Relaxed structures: Ir3Pt

In Ir3Pt, one Pt atom in 9 was replaced by Ni, Pd or Ag. All runs used one cell of 36 atoms, in which the atoms and the lattice relaxed.

Ir3Pt (C2/m), relaxed in r2SCAN:
{"group": "C2/m", "cell": {"a": 4.742, "b": 2.738, "c": 9.057, "beta": 100.06}, "sites": [["Ir", "2a", 0, 0, 0], ["Ir", "4i", 0.2481, 0.5, 0.244], ["Pt", "2d", 0, 0.5, 0.5]]}

Ir3Pt (C2/m), relaxed in PBEsol:
{"group": "C2/m", "cell": {"a": 4.722, "b": 2.726, "c": 9.021, "beta": 100.07}, "sites": [["Ir", "2a", 0, 0, 0], ["Ir", "4i", 0.2483, 0.5, 0.2445], ["Pt", "2d", 0, 0.5, 0.5]]}

Ni substituting for Pt in Ir3Pt (C2/m), 1 in 9, relaxed in r2SCAN:
{"group": "C2/m", "cell": {"a": 14.191, "b": 8.193, "c": 9.431, "beta": 109.53}, "sites": [["Ir", "2a", 0, 0, 0], ["Ir", "4g", 0, 0.3328, 0], ["Ir", "4i", 0.0011, 0.5, 0.7558], ["Ir", "4i", 0.1652, 0, 0.2447], ["Ir", "4i", 0.1663, 0, 0.7535], ["Ir", "4i", 0.1667, 0.5, 0.9999], ["Ir", "8j", 0.0014, 0.1647, 0.7534], ["Ir", "8j", 0.1656, 0.3336, 0.2456], ["Ir", "8j", 0.1666, 0.1667, 0.0001], ["Ir", "8j", 0.1678, 0.333, 0.755], ["Ni", "2c", 0, 0, 0.5], ["Pt", "4h", 0, 0.3285, 0.5], ["Pt", "4i", 0.1666, 0.5, 0.5], ["Pt", "8j", 0.1641, 0.1641, 0.5001]]}

Ni substituting for Pt in Ir3Pt (C2/m), 1 in 9, relaxed in PBEsol:
{"group": "C2/m", "cell": {"a": 14.133, "b": 8.159, "c": 9.393, "beta": 109.52}, "sites": [["Ir", "2a", 0, 0, 0], ["Ir", "4g", 0, 0.3327, 0], ["Ir", "4i", 0.0011, 0.5, 0.7553], ["Ir", "4i", 0.1654, 0, 0.2452], ["Ir", "4i", 0.1663, 0, 0.7531], ["Ir", "4i", 0.1667, 0.5, 0.0001], ["Ir", "8j", 0.0013, 0.1649, 0.753], ["Ir", "8j", 0.1657, 0.3336, 0.246], ["Ir", "8j", 0.1666, 0.1667, 0], ["Ir", "8j", 0.1676, 0.333, 0.7546], ["Ni", "2c", 0, 0, 0.5], ["Pt", "4h", 0, 0.3287, 0.5], ["Pt", "4i", 0.1666, 0.5, 0.5], ["Pt", "8j", 0.1643, 0.1642, 0.5]]}

Pd substituting for Pt in Ir3Pt (C2/m), 1 in 9, relaxed in r2SCAN:
{"group": "C2/m", "cell": {"a": 14.221, "b": 8.21, "c": 9.456, "beta": 109.52}, "sites": [["Ir", "2a", 0, 0, 0], ["Ir", "4g", 0, 0.3335, 0], ["Ir", "4i", 0.0013, 0.5, 0.756], ["Ir", "4i", 0.165, 0, 0.2445], ["Ir", "4i", 0.1666, 0.5, 0.9995], ["Ir", "4i", 0.1683, 0, 0.7564], ["Ir", "8j", 0.0014, 0.1667, 0.7563], ["Ir", "8j", 0.1654, 0.3335, 0.2446], ["Ir", "8j", 0.1668, 0.1667, 0.0002], ["Ir", "8j", 0.1677, 0.3327, 0.7553], ["Pd", "2c", 0, 0, 0.5], ["Pt", "4h", 0, 0.3324, 0.5], ["Pt", "4i", 0.1667, 0.5, 0.5003], ["Pt", "8j", 0.1662, 0.1661, 0.5]]}

Pd substituting for Pt in Ir3Pt (C2/m), 1 in 9, relaxed in PBEsol:
{"group": "C2/m", "cell": {"a": 14.162, "b": 8.176, "c": 9.416, "beta": 109.51}, "sites": [["Ir", "2a", 0, 0, 0], ["Ir", "4g", 0, 0.3334, 0], ["Ir", "4i", 0.0012, 0.5, 0.7555], ["Ir", "4i", 0.1652, 0, 0.2449], ["Ir", "4i", 0.1666, 0.5, 0.9997], ["Ir", "4i", 0.1681, 0, 0.7558], ["Ir", "8j", 0.0013, 0.1667, 0.7557], ["Ir", "8j", 0.1655, 0.3335, 0.2451], ["Ir", "8j", 0.1667, 0.1667, 0.0002], ["Ir", "8j", 0.1676, 0.3329, 0.7549], ["Pd", "2c", 0, 0, 0.5], ["Pt", "4h", 0, 0.3325, 0.5], ["Pt", "4i", 0.1667, 0.5, 0.5002], ["Pt", "8j", 0.1662, 0.1662, 0.5]]}

Ag substituting for Pt in Ir3Pt (C2/m), 1 in 9, relaxed in r2SCAN:
{"group": "C2/m", "cell": {"a": 14.231, "b": 8.217, "c": 9.473, "beta": 109.5}, "sites": [["Ag", "2c", 0, 0, 0.5], ["Ir", "2a", 0, 0, 0], ["Ir", "4g", 0, 0.3349, 0], ["Ir", "4i", 0.0011, 0.5, 0.7559], ["Ir", "4i", 0.1645, 0, 0.2444], ["Ir", "4i", 0.1658, 0.5, 0.9982], ["Ir", "4i", 0.1698, 0, 0.7589], ["Ir", "8j", 0.0014, 0.168, 0.7586], ["Ir", "8j", 0.1656, 0.3337, 0.245], ["Ir", "8j", 0.1669, 0.1667, 0.0006], ["Ir", "8j", 0.1675, 0.332, 0.7549], ["Pt", "4h", 0, 0.3324, 0.5], ["Pt", "4i", 0.1667, 0.5, 0.5007], ["Pt", "8j", 0.1661, 0.166, 0.4999]]}

Ag substituting for Pt in Ir3Pt (C2/m), 1 in 9, relaxed in PBEsol:
{"group": "C2/m", "cell": {"a": 14.172, "b": 8.183, "c": 9.431, "beta": 109.5}, "sites": [["Ag", "2c", 0, 0, 0.5], ["Ir", "2a", 0, 0, 0], ["Ir", "4g", 0, 0.3346, 0], ["Ir", "4i", 0.0011, 0.5, 0.7554], ["Ir", "4i", 0.1648, 0, 0.245], ["Ir", "4i", 0.166, 0.5, 0.9986], ["Ir", "4i", 0.1695, 0, 0.7582], ["Ir", "8j", 0.0013, 0.1679, 0.7579], ["Ir", "8j", 0.1657, 0.3337, 0.2455], ["Ir", "8j", 0.1669, 0.1668, 0.0006], ["Ir", "8j", 0.1674, 0.3323, 0.7545], ["Pt", "4h", 0, 0.3326, 0.5], ["Pt", "4i", 0.1667, 0.5, 0.5006], ["Pt", "8j", 0.1662, 0.1662, 0.4999]]}
